Relaxed structures: Nb7Rh

One point defect at a time was put into Nb7Rh: Nb vacancy (site 1 of 3); Nb vacancy (site 2 of 3); Nb vacancy (site 3 of 3). The perfect cell has 32 atoms. Its lattice was held, and the atoms relaxed.

Nb7Rh (R-3m), relaxed in r2SCAN:
{"group": "R-3m", "cell": {"a": 9.272, "c": 11.202}, "sites": [["Nb", "6c", 0, 0, 0.1262], ["Nb", "18h", 0.0006, 0.5003, 0.6249], ["Nb", "18h", 0.0059, 0.503, 0.1246], ["Rh", "6c", 0, 0, 0.3676]]}

Nb7Rh (R-3m), relaxed in PBEsol:
{"group": "R-3m", "cell": {"a": 9.187, "c": 11.119}, "sites": [["Nb", "6c", 0, 0, 0.1257], ["Nb", "18h", 0.0006, 0.5003, 0.625], ["Nb", "18h", 0.005, 0.5025, 0.1246], ["Rh", "6c", 0, 0, 0.3681]]}

A neutral Nb vacancy (site 1 of 3) in Nb7Rh (R-3m), 32-atom cell, relaxed in r2SCAN:
{"group": "R3m", "cell": {"a": 9.272, "c": 22.403}, "sites": [["Nb", "3a", 0, 0, 0.4347], ["Nb", "3a", 0, 0, 0.5607], ["Nb", "3a", 0, 0, 0.943], ["Nb", "9b", 0.0044, 0.5022, 0.3114], ["Nb", "9b", 0.005, 0.5025, 0.8125], ["Nb", "9b", 0.0058, 0.5029, 0.9382], ["Nb", "9b", 0.0087, 0.5044, 0.6878], ["Nb", "9b", 0.1675, 0.335, 0.7705], ["Nb", "9b", 0.1682, 0.3363, 0.52], ["Nb", "9b", 0.1687, 0.3374, 0.8961], ["Nb", "9b", 0.1697, 0.3395, 0.3957], ["Rh", "3a", 0, 0, 0.1865], ["Rh", "3a", 0, 0, 0.316], ["Rh", "3a", 0, 0, 0.6834], ["Rh", "3a", 0, 0, 0.8164]]}

A neutral Nb vacancy (site 1 of 3) in Nb7Rh (R-3m), 32-atom cell, relaxed in PBEsol:
{"group": "R3m", "cell": {"a": 9.187, "c": 22.239}, "sites": [["Nb", "3a", 0, 0, 0.4354], ["Nb", "3a", 0, 0, 0.5609], ["Nb", "3a", 0, 0, 0.9424], ["Nb", "9b", 0.0029, 0.5014, 0.3116], ["Nb", "9b", 0.0043, 0.5022, 0.8125], ["Nb", "9b", 0.0046, 0.5023, 0.9381], ["Nb", "9b", 0.0073, 0.5036, 0.6878], ["Nb", "9b", 0.1679, 0.3357, 0.7706], ["Nb", "9b", 0.168, 0.3359, 0.52], ["Nb", "9b", 0.1683, 0.3366, 0.896], ["Nb", "9b", 0.1692, 0.3385, 0.3956], ["Rh", "3a", 0, 0, 0.1865], ["Rh", "3a", 0, 0, 0.3157], ["Rh", "3a", 0, 0, 0.6837], ["Rh", "3a", 0, 0, 0.8159]]}

A neutral Nb vacancy (site 2 of 3) in Nb7Rh (R-3m), 32-atom cell, relaxed in r2SCAN:
31
Lattice="4.636 -2.6766 7.4677 -4.636 -2.6766 7.4677 0 -5.3532 -7.4677" pbc="T T T"
Nb -0.004 -5.351 -6.078
Rh -0.047 -5.326 -3.386
Nb -2.281 -6.685 -2.326
Nb 0.012 -2.712 -2.326
Rh -0.018 -5.343 -0.376
Nb 2.307 -6.685 0.405
Nb -2.324 -6.745 0.469
Nb 0.044 -2.645 0.469
Nb -0.009 -8.08 1.394
Nb -2.332 -4.007 1.408
Nb 2.357 -3.982 1.394
Nb 0.032 -5.372 2.342
Nb -2.331 -6.685 3.26
Nb 2.331 -6.699 3.267
Nb -0.012 -2.668 3.26
Nb -0.042 -8.073 4.218
Nb 2.334 -3.957 4.218
Nb -2.283 -4.035 4.251
Nb 0.003 -5.355 5.165
Nb -2.412 -6.843 6.027
Nb 0.085 -2.519 6.027
Nb 2.347 -6.708 6.051
Nb 0.036 -8.01 7.03
Nb 2.319 -4.055 7.03
Nb -2.312 -4.018 6.998
Rh -0.021 -5.341 7.834
Nb -0.011 -7.988 9.798
Nb 2.276 -4.026 9.798
Nb -2.278 -4.038 9.931
Rh 0.034 -5.373 10.799
Nb -0.082 -5.306 13.474

A neutral Nb vacancy (site 2 of 3) in Nb7Rh (R-3m), 32-atom cell, relaxed in PBEsol:
31
Lattice="4.5937 -2.6522 7.4129 -4.5937 -2.6522 7.4129 0 -5.3044 -7.4129" pbc="T T T"
Nb -0.003 -5.303 -6.034
Rh -0.043 -5.279 -3.344
Nb -2.265 -6.626 -2.31
Nb 0.012 -2.682 -2.31
Rh -0.023 -5.291 -0.376
Nb 2.286 -6.624 0.404
Nb -2.305 -6.682 0.463
Nb 0.04 -2.62 0.463
Nb -0.007 -8 1.384
Nb -2.307 -3.972 1.396
Nb 2.331 -3.95 1.384
Nb 0.029 -5.321 2.33
Nb -2.307 -6.626 3.237
Nb 2.305 -6.635 3.244
Nb -0.009 -2.646 3.237
Nb -0.042 -7.996 4.185
Nb -2.263 -3.998 4.219
Nb 2.31 -3.922 4.185
Nb 0.001 -5.305 5.121
Nb -2.382 -6.774 5.981
Nb 2.318 -6.642 6.007
Nb 0.082 -2.507 5.981
Nb -2.289 -3.983 6.948
Nb 0.031 -7.941 6.975
Nb 2.299 -4.013 6.975
Rh -0.014 -5.296 7.785
Nb -0.01 -7.923 9.727
Nb 2.263 -3.987 9.727
Nb -2.262 -3.998 9.852
Rh 0.041 -5.328 10.711
Nb -0.079 -5.259 13.381

A neutral Nb vacancy (site 3 of 3) in Nb7Rh (R-3m), 32-atom cell, relaxed in r2SCAN:
31
Lattice="4.636 -2.6766 7.4677 -4.636 -2.6766 7.4677 0 -5.3532 -7.4677" pbc="T T T"
Nb 0.009 -5.358 -6.02
Rh 0.021 -5.365 -3.333
Nb -2.253 -6.67 -2.344
Nb 2.25 -6.652 -2.344
Nb 0.014 -2.744 -2.344
Rh 0.004 -5.355 -0.371
Nb -2.325 -6.642 0.47
Nb -0.046 -2.695 0.47
Nb 2.324 -6.695 0.552
Nb -0.036 -8.11 1.366
Nb -2.362 -3.989 1.386
Nb 2.37 -3.943 1.366
Nb 0.097 -5.409 2.38
Nb -2.292 -6.677 3.258
Nb 0 -2.706 3.258
Nb 0.064 -7.979 4.175
Nb 2.306 -4.095 4.175
Nb -2.333 -4.006 4.156
Nb -0.041 -5.329 5.195
Nb 2.362 -6.717 5.953
Nb -2.354 -6.725 6.075
Nb 0.011 -2.629 6.075
Nb 0.001 -8.037 6.994
Nb -2.356 -3.993 6.989
Nb 2.325 -4.012 6.994
Rh 0.006 -5.357 7.867
Nb -0.059 -8.032 9.83
Nb -2.27 -4.043 9.827
Nb 2.29 -3.963 9.83
Rh -0.002 -5.352 10.823
Nb -0.038 -5.331 13.509

A neutral Nb vacancy (site 3 of 3) in Nb7Rh (R-3m), 32-atom cell, relaxed in PBEsol:
31
Lattice="4.5937 -2.6522 7.4129 -4.5937 -2.6522 7.4129 0 -5.3044 -7.4129" pbc="T T T"
Nb 0.003 -5.306 -5.98
Rh 0.014 -5.313 -3.303
Nb -2.242 -6.614 -2.325
Nb 2.239 -6.597 -2.323
Nb 0.013 -2.708 -2.325
Rh 0 -5.304 -0.377
Nb -2.305 -6.589 0.468
Nb 2.3 -6.632 0.538
Nb -0.04 -2.666 0.468
Nb -0.03 -8.026 1.36
Nb -2.337 -3.955 1.373
Nb 2.341 -3.917 1.36
Nb 0.09 -5.357 2.36
Nb -2.275 -6.617 3.235
Nb -0.001 -2.678 3.235
Nb 0.057 -7.913 4.145
Nb -2.305 -3.974 4.13
Nb 2.288 -4.05 4.145
Nb -0.03 -5.287 5.141
Nb 2.339 -6.655 5.92
Nb -2.326 -6.657 6.029
Nb 0.009 -2.614 6.029
Nb 0.001 -7.964 6.944
Nb -2.331 -3.959 6.94
Nb 2.304 -3.976 6.944
Rh 0.003 -5.306 7.811
Nb -0.055 -7.959 9.759
Nb -2.256 -4.002 9.753
Nb 2.272 -3.929 9.759
Rh 0 -5.304 10.735
Nb -0.032 -5.286 13.418
